Monoclinic Mg3CdHg2Te6 from first principles

This crystal was derived from MgHgS2 (R-3m) by replacing 33.3% of the Hg by Cd in an ordered pattern, then replacing S by Te.

We optimised the atoms and lattice with plane-wave PBEsol in our DFT code, keeping the symmetry. We then ran HLE17 (VASP) on the result. For comparison we relaxed it with the hybrid HSE06 (our DFT code).

Computing times, on virtual CPUs of a shared AMD EPYC server
Method | k-points | One run
PBEsol (our DFT code) | 4×4×3 | 57 s on 1 CPU
HLE17 (VASP) | 4×4×3 | not given
DSH (our DFT code) | 2×2×2 | 52 s on 2 CPUs
HSE06 (our DFT code) | 2×2×2 | 53 s on 2 CPUs
HSE06 (VASP) | 2×2×2 | not given
One run is the wall time to compute the 12-atom cell from scratch, at fixed geometry with those k-points, plus any analysis of its bands, orbitals and charges, which differs between methods. One run of DSH (our DFT code) leaves out the run for its permittivity. Semilocal runs correct the energies, forces and stresses of HSE06 (our DFT code) for a coarse k-mesh, and a single run's time leaves them out.

Spin-orbit coupling is left out of the properties listed below, though the crystal holds Hg and Te. HLE17 is the meta-GGA TPSS with its exchange raised by a quarter and its correlation halved, for band gaps. The HSE06 k-mesh is coarse, which can put its gap about 0.05 eV off.

The crystal is monoclinic (C2/m). Its primitive cell in fractional coordinates:
a, b, c = 7.782, 7.827, 8.432 Å; α, β, γ = 72.89°, 98.51°, 120.19°
Mg 0.9972 0.9986 0
Mg 0.3361 0.668 0
Mg 0.6667 0.3333 0
Te 0.3323 0.278 0.1733
Te 0.6667 0.9465 0.1745
Te 0.001 0.6123 0.1733
Te 0.6667 0.7202 0.8255
Te 0.001 0.3887 0.8267
Te 0.3323 0.0543 0.8267
Cd 0.6667 0.8333 0.5
Hg 0.0014 0.5007 0.5
Hg 0.3319 0.1659 0.5

At 0 K, PBEsol finds almost no stiffness against one strain.

Property | Method and value
Band gap (eV) | PBEsol gives 0.59, HSE06 gives 1.37, HLE17 gives 0.98
Formation energy (eV/atom) | PBEsol gives −0.363, HSE06 gives −0.548
Volume per atom (Å³) | PBEsol gives 35.36, HSE06 gives 36.10
Harmonic-mean electron mass (m_e) | PBEsol gives 0.133, HSE06 gives 0.158, HLE17 gives 0.165
Harmonic-mean hole mass (m_e) | PBEsol gives 0.59

In PBEsol the gap is indirect; the valence edge is mainly Te p; the conduction edge is mainly Te p, Te s and Hg s. PBEsol in the program VASP has no result, as its relaxation didn't settle in 14 steps. PBEsol in the program GPAW has no result, as its relaxation didn't settle in 14 steps.